Zr2PdGe2 (P4/mbm)

The starting structure is a calculated one from the Alexandria database (agm002980879).

How was it computed?
Structure relaxed by r2SCAN in our DFT code. Also run on that structure: the hybrid HSE06 (our DFT code). Relaxed separately: PBEsol (our DFT code) and the machine-learned potential SevenNet-l3i5.

Computing times, on virtual CPUs of a shared AMD EPYC server
Method | k-points | One run
r2SCAN (our DFT code) | 5×5×8 | 56 s on 1 CPU
r2SCAN (VASP) | 5×5×8 | not given
PBEsol (our DFT code) | 5×5×8 | 31 s on 1 CPU
r2SCAN+D3(BJ)-ATM (our DFT code) | 5×5×8 | 33 s on 1 CPU
v2-sregTM (VASP) | 5×5×8 | not given
HSE06 (our DFT code) | 5×5×8 | 1.8 min on 6 CPUs
SevenNet-l3i5 | n/a | under 1 s on 1 CPU
PBEsol+DMFT (w2dynamics) | 8×6×6 | not given
One run is the wall time to compute the 10-atom cell from scratch, at fixed geometry with those k-points, plus any analysis of its bands, orbitals and charges, which differs between methods. DMFT's k-points and times are for primitive cells, which can have fewer atoms, and one run covers its bands and all the iterations of its loop.

HSE06 tends to make a metal's bands too wide and its moments too large, so a GGA is often nearer to measurement. The density of states is a broadened average over interpolated bands, and can be 20% or more from the value at the Fermi level itself. A review of the runs doubts the density of states, as the average over energy may be far from the value at the Fermi level itself, and can even change the other way.

Where are the atoms?
{"space_group": "P4/mbm (No. 127)", "abc_angstrom": [6.643, 6.643, 4.052], "angles": [90, 90, 90], "sites": [["Ge", "4h", 0.1319, 0.3681, 0.5], ["Zr", "4g", 0.3264, 0.1736, 0], ["Pd", "2b", 0, 0, 0.5]]}

What does the calculation predict?
Property | r2SCAN | HSE06 | PBEsol | SevenNet-l3i5
Formation energy (eV/atom) | −0.839 | n/a | −0.871 | −0.804
Volume per atom (Å³) | 17.88 | n/a | 17.46 | 18.32
Bulk modulus (GPa) | n/a | n/a | 152 | 128
Density of states at E_F (states/eV per atom) | 0.44 | 0.35 | 0.47 | n/a
Shear modulus (GPa) | n/a | n/a | 80 | 50
Debye temperature from elasticity (K) | n/a | n/a | 397 | 320
Highest phonon at Γ (cm⁻¹) | n/a | n/a | 278 | 264

It has no band gap in r2SCAN, and the states at the Fermi level are mainly Zr d. It has none in HSE06 either. Dynamical mean-field theory (PBEsol+DMFT in w2dynamics; U = 5.1 eV and J = 0.7 eV on Pd d) describes the paramagnet at 600 K. Such results depend on U and J. The paramagnet is a Fermi liquid. It has a mass enhancement of 1.0 and no large unscreened d moment.

What is known of its stability?
At 0 K, PBEsol finds no imaginary vibration at the zone centre.